Relaxed structures: CuGeAsSe

In CuGeAsSe, every As atom was replaced by Sb or Bi. Each began in the structure of CuGeAsSe, and the atoms and the lattice relaxed within its symmetry.

CuGeAsSe (R3m), relaxed in PBEsol (VASP):
{"group": "R3m", "cell": {"a": 3.94, "c": 19.197}, "sites": [["As", "3a", 0, 0, 0.1224], ["Cu", "3a", 0, 0, 0.9995], ["Ge", "3a", 0, 0, 0.5102], ["Se", "3a", 0, 0, 0.6346]]}

CuGeSbSe (R3m), relaxed in PBEsol (VASP):
{"group": "R3m", "cell": {"a": 4.078, "c": 19.987}, "sites": [["Cu", "3a", 0, 0, 0.0067], ["Ge", "3a", 0, 0, 0.4841], ["Sb", "3a", 0, 0, 0.8785], ["Se", "3a", 0, 0, 0.364]]}

CuGeBiSe (R3m), relaxed in PBEsol (VASP):
{"group": "R3m", "cell": {"a": 4.144, "c": 20.303}, "sites": [["Bi", "3a", 0, 0, 0.878], ["Cu", "3a", 0, 0, 0.0127], ["Ge", "3a", 0, 0, 0.4808], ["Se", "3a", 0, 0, 0.3617]]}

CuGeSbSe (R3m), held on the lattice of CuGeAsSe, relaxed in r2SCAN (VASP):
{"group": "R3m", "cell": {"a": 3.949, "c": 19.329}, "sites": [["Cu", "3a", 0, 0, 0.9931], ["Ge", "3a", 0, 0, 0.5161], ["Sb", "3a", 0, 0, 0.1213], ["Se", "3a", 0, 0, 0.6363]]}

CuGeSbSe (R3m), held on the lattice of CuGeAsSe, relaxed in PBEsol (VASP):
{"group": "R3m", "cell": {"a": 3.94, "c": 19.198}, "sites": [["Cu", "3a", 0, 0, 0.0086], ["Ge", "3a", 0, 0, 0.4835], ["Sb", "3a", 0, 0, 0.8795], ["Se", "3a", 0, 0, 0.3617]]}
